Relaxed structures: BiSb3SeTe5

In BiSb3SeTe5, one Te atom in 15 (next to 1 Bi and 5 Sb) was replaced by Br or I. All runs used one cell of 30 atoms, in which the atoms and the lattice relaxed.

BiSb3SeTe5 (P1), relaxed in PBEsol:
30
Lattice="7.3756 -0.0005 4.243 -1.2313 9.9537 -2.1152 -7.3863 0.0113 8.5046" pbc="T T T"
Se -0.018 6.49 0.009
Sb -2.414 7.942 0.009
Sb 1.224 1.955 2.124
Te -1.143 3.734 2.127
Te -3.684 6.246 2.141
Te 3.695 6.242 2.134
Sb 1.176 7.922 2.13
Te -1.221 9.922 2.134
Bi 4.918 1.987 4.245
Te 2.372 3.706 4.242
Bi -2.462 1.992 4.251
Se -0.022 6.493 4.258
Sb -2.418 7.946 4.258
Te -4.938 9.847 4.262
Te 2.441 9.843 4.256
Sb 1.221 1.958 6.374
Te -1.146 3.737 6.376
Te -3.688 6.249 6.39
Sb -6.207 7.929 6.386
Sb 1.172 7.925 6.379
Te -8.604 9.93 6.39
Te -1.224 9.926 6.384
Bi -2.465 1.995 8.5
Te -5.01 3.714 8.497
Te 2.369 3.71 8.491
Se -0.025 6.497 8.507
Sb -2.421 7.95 8.508
Te -4.942 9.85 8.512
Sb 1.217 1.962 10.623
Te -1.15 3.741 10.625

Br substituting for Te (next to 1 Bi and 5 Sb) in BiSb3SeTe5 (P1), 1 in 15, relaxed in PBEsol:
30
Lattice="7.4577 0.0004 4.302 -1.2334 9.8679 -2.1625 -7.3928 -0.0296 8.4918" pbc="T T T"
Se -0.004 6.39 -0.008
Sb -2.429 7.772 -0.013
Sb 1.275 2.008 2.142
Te -1.14 3.71 2.124
Te 3.74 6.133 2.142
Te -3.662 6.19 2.086
Sb 1.22 7.827 2.12
Te -1.19 9.811 2.082
Bi -2.447 1.937 4.25
Sb -2.355 7.938 4.219
Te -4.931 9.748 4.223
Te 2.506 9.743 4.247
Bi 4.98 1.996 4.282
Te 2.443 3.623 4.258
Se 0.017 6.439 4.255
Sb -6.15 2 6.337
Sb -6.18 7.78 6.345
Sb 1.25 1.828 6.408
Te -1.104 3.663 6.379
Te -3.679 6.195 6.378
Sb 1.228 7.871 6.385
Te -1.188 9.818 6.386
Bi -2.45 1.973 8.519
Te 2.431 3.634 8.527
Te -4.998 3.695 8.488
Se 0.042 6.4 8.518
Sb -2.405 7.779 8.485
Te -4.909 9.731 8.486
Te -1.094 3.709 10.647
Br -1.168 9.816 10.627

I substituting for Te (next to 1 Bi and 5 Sb) in BiSb3SeTe5 (P1), 1 in 15, relaxed in PBEsol:
30
Lattice="7.4664 0.013 4.2873 -1.2219 9.9033 -2.1465 -7.439 -0.0229 8.5271" pbc="T T T"
Se 0.015 6.425 0.015
Sb -2.445 7.766 0.041
Te -1.157 3.725 2.144
Te 3.75 6.177 2.142
Sb 1.226 7.885 2.134
Te -1.195 9.857 2.097
Sb 1.287 2.072 2.193
Te -3.682 6.205 2.157
Sb -2.367 7.981 4.247
Bi -2.471 1.944 4.269
Bi 4.914 2.072 4.281
Te 2.395 3.72 4.309
Se 0.012 6.489 4.277
Te -4.955 9.785 4.264
Te 2.519 9.79 4.259
Sb -6.168 2.056 6.336
Sb 1.235 1.842 6.416
Te -1.126 3.661 6.403
Te -3.662 6.165 6.363
Sb -6.154 7.763 6.388
Sb 1.218 7.902 6.404
I -8.65 9.855 6.378
Te -1.192 9.864 6.416
Bi -2.482 1.965 8.542
Te -5.022 3.711 8.518
Te 2.423 3.676 8.492
Se 0.034 6.436 8.53
Sb -2.441 7.777 8.472
Te -4.937 9.77 8.529
Te -1.141 3.733 10.66
